Relaxed structures: Ca3Ni8In

One point defect at a time was put into Ca3Ni8In: Ni vacancy (site 1 of 4); Ni vacancy (site 3 of 4). The perfect cell has 36 atoms. Its lattice was held, and the atoms relaxed.

A neutral Ni vacancy (site 1 of 4) in Ca3Ni8In (R3m), 36-atom cell, relaxed in r2SCAN:
35
Lattice="7.46 -4.307 0 7.46 4.307 0 -2.4867 1.4357 8.1556" pbc="T T T"
Ca 5.151 0.101 0.02
Ca 9.753 0.112 0.037
Ca 7.462 4.103 0.02
Ni 4.976 -2.864 0.493
Ni 2.482 1.43 0.493
In 7.455 -1.609 1.031
In 2.634 -1.345 1.031
In 4.819 2.961 0.993
Ni 5.004 -1.42 2.472
Ni 9.915 -1.416 2.46
Ni 1.245 0.683 2.472
Ni 3.766 0.729 2.461
Ni 6.245 0.718 2.541
Ni 11.157 0.736 2.46
Ni 13.684 0.681 2.461
Ni 7.474 2.847 2.541
Ni 8.686 0.728 2.559
Ca 2.495 -1.432 4.037
Ca 7.461 -1.445 4.037
Ca 4.97 2.873 3.968
Ni 0.014 0.002 4.55
Ni 4.979 -0.013 4.55
Ni 9.931 0.009 4.55
Ca 4.974 -2.861 5.061
Ca 2.478 1.43 5.061
Ca 7.471 1.429 5.109
Ni 4.969 1.427 6.515
Ni 3.717 3.596 6.503
Ni 6.222 3.597 6.515
Ni 1.227 -0.684 6.676
Ni 3.762 -0.721 6.662
Ni 6.179 -0.721 6.676
Ni 8.716 -0.688 6.675
Ni 0.019 1.41 6.662
Ni 9.927 1.41 6.675

A neutral Ni vacancy (site 1 of 4) in Ca3Ni8In (R3m), 36-atom cell, relaxed in PBEsol:
35
Lattice="7.4157 -4.2815 0 7.4157 4.2815 0 -2.4719 1.4272 8.1035" pbc="T T T"
Ca 5.089 0.082 0.012
Ca 9.732 0.09 0.026
Ca 7.418 4.115 0.012
Ni 4.947 -2.848 0.49
Ni 2.468 1.421 0.49
In 7.413 -1.564 1.023
In 2.589 -1.356 1.023
In 4.823 2.924 0.994
Ni 9.86 -1.409 2.45
Ni 11.095 0.728 2.45
Ni 4.97 -1.412 2.46
Ni 1.236 0.683 2.46
Ni 3.739 0.723 2.451
Ni 6.203 0.716 2.508
Ni 8.636 0.723 2.524
Ni 13.603 0.681 2.451
Ni 7.425 2.833 2.508
Ca 2.478 -1.424 4.013
Ca 7.417 -1.434 4.013
Ca 4.94 2.856 3.957
Ni 0.011 0.001 4.523
Ni 4.949 -0.01 4.523
Ni 9.873 0.008 4.522
Ca 4.944 -2.847 5.029
Ca 2.466 1.423 5.029
Ca 7.423 1.423 5.065
Ni 4.941 1.422 6.495
Ni 3.698 3.573 6.483
Ni 6.183 3.573 6.495
Ni 1.221 -0.685 6.627
Ni 3.737 -0.715 6.614
Ni 6.148 -0.714 6.627
Ni 8.664 -0.688 6.626
Ni 0.015 1.403 6.614
Ni 9.871 1.404 6.626

A neutral Ni vacancy (site 3 of 4) in Ca3Ni8In (R3m), 36-atom cell, relaxed in r2SCAN:
35
Lattice="7.46 -4.307 0 7.46 4.307 0 -2.4867 1.4357 8.1556" pbc="T T T"
Ca 9.876 0.041 0.141
Ni 12.401 1.438 0.493
Ni 2.469 1.462 0.493
Ni 7.407 1.466 0.503
In 7.391 -1.457 0.962
In 2.471 -1.366 0.962
In 4.951 2.884 0.994
Ni 6.16 0.741 2.433
Ni 7.412 2.909 2.433
Ni 6.246 -3.569 2.474
Ni 10.039 -1.46 2.532
Ni 4.973 -1.426 2.466
Ni 11.257 0.65 2.532
Ni 1.235 0.714 2.466
Ni 3.727 0.682 2.474
Ca 7.521 -1.38 3.962
Ca 5.02 2.844 4.045
Ca 9.929 2.79 3.962
Ni 10.052 -0.061 4.609
Ni 0.018 -0.005 4.553
Ni 4.987 -0.012 4.553
Ca 5.015 -2.856 5.059
Ca 2.494 1.392 5.059
Ca 7.465 1.433 5.114
Ni 3.737 -0.715 6.625
Ni 6.202 -0.689 6.641
Ni 0.001 1.428 6.625
Ni 8.671 3.588 6.641
Ni 8.71 -0.684 6.652
Ni 4.976 1.404 6.663
Ni 9.92 1.413 6.652
Ni 3.712 3.599 6.659
Ni 6.246 3.603 6.663
Ca 2.468 1.449 8.128
Ca 12.413 1.445 8.128

A neutral Ni vacancy (site 3 of 4) in Ca3Ni8In (R3m), 36-atom cell, relaxed in PBEsol:
35
Lattice="7.4157 -4.2815 0 7.4157 4.2815 0 -2.4719 1.4272 8.1035" pbc="T T T"
Ca 9.83 0.034 0.115
Ni 7.377 1.45 0.501
Ni 12.331 1.429 0.488
Ni 2.456 1.451 0.488
In 2.456 -1.373 0.966
In 7.361 -1.441 0.966
In 4.925 2.865 0.99
Ni 6.13 0.733 2.425
Ni 7.374 2.888 2.425
Ni 6.203 -3.55 2.461
Ni 4.942 -1.417 2.455
Ni 9.961 -1.442 2.51
Ni 1.226 0.71 2.455
Ni 3.704 0.684 2.461
Ni 11.173 0.658 2.51
Ca 7.468 -1.38 3.951
Ca 4.982 2.833 4.02
Ca 9.873 2.786 3.951
Ni 0.014 -0.006 4.524
Ni 4.956 -0.01 4.524
Ni 9.981 -0.054 4.572
Ca 4.979 -2.842 5.03
Ca 2.479 1.391 5.03
Ca 7.421 1.424 5.067
Ni 3.716 -0.711 6.583
Ni 6.167 -0.689 6.594
Ni 8.659 -0.684 6.605
Ni 0.002 1.419 6.583
Ni 4.948 1.399 6.615
Ni 9.865 1.406 6.605
Ni 3.694 3.576 6.616
Ni 6.207 3.579 6.615
Ni 8.624 3.566 6.594
Ca 2.457 1.437 8.078
Ca 12.343 1.435 8.078
